Relaxed structures: HfTaSi2

One point defect at a time was put into HfTaSi2: Si vacancy (next to 4 Hf and 2 Ta); Hf vacancy; Hf-on-Ta antisite. The perfect cell has 32 atoms. Its lattice was held, and the atoms relaxed.

A neutral Si vacancy (next to 4 Hf and 2 Ta) in HfTaSi2 (P4/mmm), 32-atom cell, relaxed in r2SCAN (VASP):
{"group": "I4/mmm", "cell": {"a": 10.465, "c": 10.436}, "sites": [["Hf", "8i", 0, 0.2509, 0], ["Hf", "8j", 0, 0.2499, 0.5], ["Si", "2a", 0, 0, 0], ["Si", "4c", 0, 0.5, 0], ["Si", "8h", 0.2492, 0.2492, 0.5], ["Si", "16n", 0, 0.2488, 0.2505], ["Ta", "4d", 0, 0.5, 0.25], ["Ta", "4e", 0, 0, 0.2361], ["Ta", "8f", 0.25, 0.25, 0.25]]}

A neutral Si vacancy (next to 4 Hf and 2 Ta) in HfTaSi2 (P4/mmm), 32-atom cell, relaxed in PBEsol (VASP):
{"group": "I4/mmm", "cell": {"a": 10.393, "c": 10.371}, "sites": [["Hf", "8i", 0, 0.2508, 0], ["Hf", "8j", 0, 0.248, 0.5], ["Si", "2a", 0, 0, 0], ["Si", "4c", 0, 0.5, 0], ["Si", "8h", 0.2495, 0.2495, 0.5], ["Si", "16n", 0, 0.2491, 0.2503], ["Ta", "4d", 0, 0.5, 0.25], ["Ta", "4e", 0, 0, 0.2383], ["Ta", "8f", 0.25, 0.25, 0.25]]}

A neutral Hf vacancy in HfTaSi2 (P4/mmm), 32-atom cell, relaxed in r2SCAN (VASP):
{"group": "I4/mmm", "cell": {"a": 10.465, "c": 10.436}, "sites": [["Hf", "2b", 0, 0, 0.5], ["Hf", "4c", 0, 0.5, 0], ["Hf", "8h", 0.2496, 0.2496, 0.5], ["Si", "4d", 0, 0.5, 0.25], ["Si", "4e", 0, 0, 0.2362], ["Si", "8f", 0.25, 0.25, 0.25], ["Si", "8i", 0, 0.2357, 0], ["Si", "8j", 0, 0.2493, 0.5], ["Ta", "16n", 0, 0.2512, 0.2499]]}

A neutral Hf vacancy in HfTaSi2 (P4/mmm), 32-atom cell, relaxed in PBEsol (VASP):
{"group": "I4/mmm", "cell": {"a": 10.393, "c": 10.371}, "sites": [["Hf", "2b", 0, 0, 0.5], ["Hf", "4c", 0, 0.5, 0], ["Hf", "8h", 0.2494, 0.2494, 0.5], ["Si", "4d", 0, 0.5, 0.25], ["Si", "4e", 0, 0, 0.2323], ["Si", "8f", 0.25, 0.25, 0.25], ["Si", "8i", 0, 0.2295, 0], ["Si", "8j", 0, 0.2494, 0.5], ["Ta", "16n", 0, 0.2519, 0.2505]]}

A neutral Hf-on-Ta antisite in HfTaSi2 (P4/mmm), 32-atom cell, relaxed in r2SCAN (VASP):
{"group": "I4/mmm", "cell": {"a": 10.465, "c": 10.436}, "sites": [["Hf", "2a", 0, 0, 0], ["Hf", "16n", 0, 0.2503, 0.2504], ["Si", "4d", 0, 0.5, 0.25], ["Si", "4e", 0, 0, 0.2536], ["Si", "8f", 0.25, 0.25, 0.25], ["Si", "8i", 0, 0.2537, 0], ["Si", "8j", 0, 0.2501, 0.5], ["Ta", "2b", 0, 0, 0.5], ["Ta", "4c", 0, 0.5, 0], ["Ta", "8h", 0.2493, 0.2493, 0.5]]}

A neutral Hf-on-Ta antisite in HfTaSi2 (P4/mmm), 32-atom cell, relaxed in PBEsol (VASP):
{"group": "I4/mmm", "cell": {"a": 10.393, "c": 10.371}, "sites": [["Hf", "2a", 0, 0, 0], ["Hf", "16n", 0, 0.2503, 0.2504], ["Si", "4d", 0, 0.5, 0.25], ["Si", "4e", 0, 0, 0.2535], ["Si", "8f", 0.25, 0.25, 0.25], ["Si", "8i", 0, 0.2535, 0], ["Si", "8j", 0, 0.25, 0.5], ["Ta", "2b", 0, 0, 0.5], ["Ta", "4c", 0, 0.5, 0], ["Ta", "8h", 0.2496, 0.2496, 0.5]]}
